Relaxed structures: Bi2Se3

In Bi2Se3, every Bi atom was replaced by Sc, Ga, In or Sb. Each began in the structure of Bi2Se3, and the atoms and the lattice relaxed within its symmetry.

Sc2Se3 (R-3m), relaxed in r2SCAN+rVV10 (VASP):
{"group": "R-3m", "cell": {"a": 3.862, "c": 28.133}, "sites": [["Sc", "6c", 0, 0, 0.3964], ["Se", "3a", 0, 0, 0], ["Se", "6c", 0, 0, 0.2225]]}

Sc2Se3 (R-3m), relaxed in LDA (CP2K):
{"group": "R-3m", "cell": {"a": 3.776, "c": 27.482}, "sites": [["Sc", "6c", 0, 0, 0.3964], ["Se", "3a", 0, 0, 0], ["Se", "6c", 0, 0, 0.221]]}

Ga2Se3 (R-3m), unstable to distortion according to a learned potential, relaxed in PBE+D3(BJ) (VASP):
{"group": "R-3m", "cell": {"a": 3.73, "c": 26.329}, "sites": [["Ga", "6c", 0, 0, 0.3999], ["Se", "3a", 0, 0, 0], ["Se", "6c", 0, 0, 0.2189]]}

Ga2Se3 (R-3m), unstable to distortion according to a learned potential, relaxed in LDA (CP2K):
{"group": "R-3m", "cell": {"a": 3.701, "c": 25.891}, "sites": [["Ga", "6c", 0, 0, 0.3999], ["Se", "3a", 0, 0, 0], ["Se", "6c", 0, 0, 0.2185]]}

In2Se3 (R-3m), unstable to distortion according to a learned potential, relaxed in PBE+D3(BJ) (VASP):
{"group": "R-3m", "cell": {"a": 3.979, "c": 27.302}, "sites": [["In", "6c", 0, 0, 0.401], ["Se", "3a", 0, 0, 0], ["Se", "6c", 0, 0, 0.2162]]}

Sb2Se3 (R-3m), relaxed in PBE+D3(BJ) (VASP):
{"group": "R-3m", "cell": {"a": 4.024, "c": 28.096}, "sites": [["Sb", "6c", 0, 0, 0.3996], ["Se", "3a", 0, 0, 0], ["Se", "6c", 0, 0, 0.2114]]}

Sb2Se3 (R-3m), relaxed in LDA (CP2K):
{"group": "R-3m", "cell": {"a": 4.011, "c": 27.562}, "sites": [["Sb", "6c", 0, 0, 0.4002], ["Se", "3a", 0, 0, 0], ["Se", "6c", 0, 0, 0.21]]}
